Relaxed structures: WInO4

In WInO4, a fraction x of the In atoms was replaced by Al. Every composition used one cell of 12 atoms with 2 of these sites, and the atoms and the lattice relaxed.

WInO4 (P-3m1), unstable to distortion according to a learned potential, relaxed in PBEsol (GPAW):
{"group": "P-3m1", "cell": {"a": 5.863, "c": 7.273}, "sites": [["In", "1a", 0, 0, 0], ["In", "1b", 0, 0, 0.5], ["O", "2d", "1/3", "2/3", 0.0065], ["O", "6i", 0.1658, 0.3317, 0.3214], ["W", "2d", "1/3", "2/3", 0.2451]]}

W2AlInO8 (P-3m1), unstable to distortion according to a learned potential, relaxed in HSE06 (VASP):
{"group": "P-3m1", "cell": {"a": 5.876, "c": 7.095}, "sites": [["Al", "1a", 0, 0, 0], ["In", "1b", 0, 0, 0.5], ["O", "2d", "1/3", "2/3", 0.9937], ["O", "6i", 0.1659, 0.3318, 0.316], ["W", "2d", "1/3", "2/3", 0.2378]]}

W2AlInO8 (P-3m1), unstable to distortion according to a learned potential, relaxed in PBEsol (GPAW):
{"group": "P-3m1", "cell": {"a": 5.847, "c": 6.865}, "sites": [["Al", "1a", 0, 0, 0], ["In", "1b", 0, 0, 0.5], ["O", "2d", "1/3", "2/3", 0.976], ["O", "6i", 0.1646, 0.3293, 0.3074], ["W", "2d", "1/3", "2/3", 0.2281]]}

W2AlInO8 (P-3m1), unstable to distortion according to a learned potential, relaxed in r2SCAN (VASP):
{"group": "P-3m1", "cell": {"a": 5.88, "c": 6.979}, "sites": [["Al", "1a", 0, 0, 0], ["In", "1b", 0, 0, 0.5], ["O", "2d", "1/3", "2/3", 0.9821], ["O", "6i", 0.1652, 0.3303, 0.3121], ["W", "2d", "1/3", "2/3", 0.2321]]}

W2AlInO8 (P-3m1), unstable to distortion according to a learned potential, relaxed in SOGGA11 (VASP):
{"group": "P-3m1", "cell": {"a": 6.042, "c": 7.64}, "sites": [["Al", "1a", 0, 0, 0], ["In", "1b", 0, 0, 0.5], ["O", "2d", "1/3", "2/3", 0.0282], ["O", "6i", 0.1682, 0.3364, 0.3287], ["W", "2d", "1/3", "2/3", 0.2572]]}

WAlO4 (P-3m1), unstable to distortion according to a learned potential, relaxed in HSE06 (VASP):
{"group": "P-3m1", "cell": {"a": 5.591, "c": 6.912}, "sites": [["Al", "1a", 0, 0, 0], ["Al", "1b", 0, 0, 0.5], ["O", "2d", "1/3", "2/3", 0.0082], ["O", "6i", 0.1576, 0.3152, 0.339], ["W", "2d", "1/3", "2/3", 0.2594]]}

WAlO4 (P-3m1), unstable to distortion according to a learned potential, relaxed in PBEsol (GPAW):
{"group": "P-3m1", "cell": {"a": 5.589, "c": 6.682}, "sites": [["Al", "1a", 0, 0, 0], ["Al", "1b", 0, 0, 0.5], ["O", "2d", "1/3", "2/3", 0.9904], ["O", "6i", 0.1573, 0.3147, 0.3318], ["W", "2d", "1/3", "2/3", 0.2502]]}

WAlO4 (P-3m1), unstable to distortion according to a learned potential, relaxed in r2SCAN (VASP):
{"group": "P-3m1", "cell": {"a": 5.596, "c": 6.8}, "sites": [["Al", "1a", 0, 0, 0], ["Al", "1b", 0, 0, 0.5], ["O", "2d", "1/3", "2/3", 0.9975], ["O", "6i", 0.1569, 0.3139, 0.3365], ["W", "2d", "1/3", "2/3", 0.2548]]}

WAlO4 (P-3m1), unstable to distortion according to a learned potential, relaxed in SOGGA11 (VASP):
{"group": "P-3m1", "cell": {"a": 5.681, "c": 7.469}, "sites": [["Al", "1a", 0, 0, 0], ["Al", "1b", 0, 0, 0.5], ["O", "2d", "1/3", "2/3", 0.039], ["O", "6i", 0.1586, 0.3172, 0.349], ["W", "2d", "1/3", "2/3", 0.2742]]}
